Relaxed structures: NbMoSe4

In NbMoSe4 at 2 GPa, every Nb atom was replaced by Sn or Re. Each began in the structure of NbMoSe4, and the atoms and the lattice relaxed at 2 GPa within its symmetry.

SnMoSe4 (Pmma), at 2 GPa, relaxed in rVV10:
{"group": "Pmma", "cell": {"a": 11.668, "b": 3.524, "c": 6.833}, "sites": [["Mo", "2e", 0.25, 0, 0.198], ["Se", "4i", 0.1093, 0, 0.9158], ["Se", "4j", 0.1088, 0.5, 0.3375], ["Sn", "2f", 0.25, 0.5, 0.672]]}

ReMoSe4 (Pmma), at 2 GPa, relaxed in rVV10:
{"group": "Pmma", "cell": {"a": 12.891, "b": 3.272, "c": 5.782}, "sites": [["Mo", "2e", 0.25, 0, 0.1882], ["Re", "2f", 0.25, 0.5, 0.6358], ["Se", "4i", 0.1246, 0, 0.8323], ["Se", "4j", 0.1107, 0.5, 0.3284]]}
